Crystal record: LiSrHfNbO6 (F-43m)

This crystal was derived from NaSrHfNbO6 (F-43m) by replacing Na by Li.

How was it computed?
The geometry is from HSE06 (VASP, 520 eV cutoff) under symmetry constraints. Values from r2SCAN (VASP), the machine-learned potential MACE-MPA-0+D3(BJ) and SCAN (VASP) follow a separate relaxation.

Computing times, on virtual CPUs of a shared Intel Xeon server
Method | k-points | One run
HSE06 (VASP) | 4×4×4 | 8.8 min on 16 CPUs
r2SCAN (VASP) | 6×6×6 | 2.7 min on 1 CPU
SCAN (VASP) | 6×6×6 | 4.5 min on 1 CPU
B1WC (VASP) | 3×3×3 | 3 min on 16 CPUs
MACE-MPA-0+D3(BJ) | n/a | under 1 s on 1 CPU
One run is the wall time to compute the 10-atom cell from scratch, at fixed geometry with those k-points, plus any analysis of its bands, orbitals and charges, which differs between methods. Semilocal runs correct the energies, forces and stresses of HSE06 (VASP) and B1WC (VASP) for a coarse k-mesh, and a single run's time leaves them out.

A machine-learned potential finds that this structure, once disturbed, distorts and gains at least 63 meV per atom.

What does the calculation predict?
Property | HSE06 | r2SCAN | MACE-MPA-0+D3(BJ) | SCAN
Band gap (eV) | 4.02 | 3.00 | n/a | 2.99
Formation energy (eV/atom) | −3.044 | −3.204 | −3.055 | −3.224
Volume per atom (Å³) | 12.93 | 13.03 | 13.29 | 12.94
Harmonic-mean electron mass (m_e) | n/a | 0.523 | n/a | 0.515
Highest TO phonon at Γ (cm⁻¹) | n/a | n/a | 896 | n/a

In HSE06 the gap is direct; the valence edge is mainly O p; the conduction edge is mainly Nb d and Hf d.

What is known of its stability?
At 0 K, PBEsol in the program Quantum ESPRESSO finds it unstable, with imaginary vibration at the zone centre (down to 204i cm⁻¹).

Where are the atoms?
The crystal is cubic (F-43m). Its primitive cell in extended XYZ format, in Å:
10
Lattice="0 4.0132 4.0132 4.0132 0 4.0132 4.0132 4.0132 0" pbc="T T T"
O 0.041 2.007 2.007
O 2.007 2.007 3.972
O 3.972 2.007 2.007
O 2.007 2.007 0.041
O 2.007 0.041 2.007
O 2.007 3.972 2.007
Li 0 0 0
Sr 4.013 4.013 4.013
Nb 2.007 2.007 2.007
Hf 6.02 6.02 6.02

Hf has 6 O at 2.05 Å; Nb has 6 O at 1.97 Å.